Relaxed structures: WPt2Ni2

In WPt2Ni2, every W atom was replaced by V, Cr, Mn or Mo. Each began in the structure of WPt2Ni2, and the atoms and the lattice relaxed within its symmetry.

WPt2Ni2 (C2/m), relaxed in mBEEF (VASP):
{"group": "C2/m", "cell": {"a": 8.22, "b": 3.706, "c": 5.905, "beta": 133.78}, "sites": [["Ni", "4i", 0.1083, 0.5, 0.8123], ["Pt", "4i", 0.2051, 0, 0.6122], ["W", "2a", 0, 0, 0]]}

WPt2Ni2 (C2/m), relaxed in HSE06 (our DFT code):
{"group": "C2/m", "cell": {"a": 8.292, "b": 3.712, "c": 5.982, "beta": 133.87}, "sites": [["Ni", "4i", 0.1094, 0.5, 0.8156], ["Pt", "4i", 0.2056, 0, 0.6135], ["W", "2a", 0, 0, 0]]}

VPt2Ni2 (C2/m), relaxed in PBEsol (our DFT code):
{"group": "C2/m", "cell": {"a": 8.255, "b": 3.68, "c": 5.851, "beta": 134.41}, "sites": [["Ni", "4i", 0.201, 0, 0.8086], ["Pt", "4i", 0.0916, 0.5, 0.3838], ["V", "2a", 0, 0, 0]]}

CrPt2Ni2 (C2/m), spin-polarized, not the ground state, relaxed in PBEsol (our DFT code):
{"group": "C2/m", "cell": {"a": 8.213, "b": 3.656, "c": 5.811, "beta": 134.43}, "sites": [["Cr", "2a", 0, 0, 0], ["Ni", "4i", 0.2022, 0, 0.8102], ["Pt", "4i", 0.092, 0.5, 0.3835]]}

MnPt2Ni2 (C2/m), spin-polarized, not the ground state, relaxed in PBEsol (our DFT code):
{"group": "C2/m", "cell": {"a": 8.212, "b": 3.735, "c": 5.815, "beta": 134.12}, "sites": [["Mn", "2a", 0, 0, 0], ["Ni", "4i", 0.1942, 0, 0.5911], ["Pt", "4i", 0.0909, 0.5, 0.7973]]}

MoPt2Ni2 (C2/m), relaxed in PBEsol (our DFT code):
{"group": "C2/m", "cell": {"a": 8.253, "b": 3.724, "c": 5.919, "beta": 133.55}, "sites": [["Mo", "2a", 0, 0, 0], ["Ni", "4i", 0.109, 0.5, 0.8133], ["Pt", "4i", 0.2049, 0, 0.6129]]}

MoPt2Ni2 (C2/m), relaxed in mBEEF (VASP):
{"group": "C2/m", "cell": {"a": 8.195, "b": 3.714, "c": 5.874, "beta": 133.43}, "sites": [["Mo", "2a", 0, 0, 0], ["Ni", "4i", 0.1068, 0.5, 0.8106], ["Pt", "4i", 0.2048, 0, 0.6126]]}

MoPt2Ni2 (C2/m), relaxed in HSE06 (our DFT code):
{"group": "C2/m", "cell": {"a": 8.244, "b": 3.723, "c": 5.933, "beta": 133.49}, "sites": [["Mo", "2a", 0, 0, 0], ["Ni", "4i", 0.1088, 0.5, 0.8139], ["Pt", "4i", 0.2059, 0, 0.6143]]}

CrPt2Ni2 (C2/m), held on the lattice of WPt2Ni2, spin-polarized, relaxed in r2SCAN (our DFT code):
{"group": "C2/m", "cell": {"a": 8.32, "b": 3.726, "c": 5.99, "beta": 133.82}, "sites": [["Cr", "2a", 0, 0, 0], ["Ni", "4i", 0.1046, 0.5, 0.8022], ["Pt", "4i", 0.2056, 0, 0.6146]]}

CrPt2Ni2 (C2/m), held on the lattice of WPt2Ni2, spin-polarized, relaxed in PBEsol (our DFT code):
{"group": "C2/m", "cell": {"a": 8.279, "b": 3.72, "c": 5.952, "beta": 133.76}, "sites": [["Cr", "2a", 0, 0, 0], ["Ni", "4i", 0.1074, 0.5, 0.8102], ["Pt", "4i", 0.2089, 0, 0.6183]]}
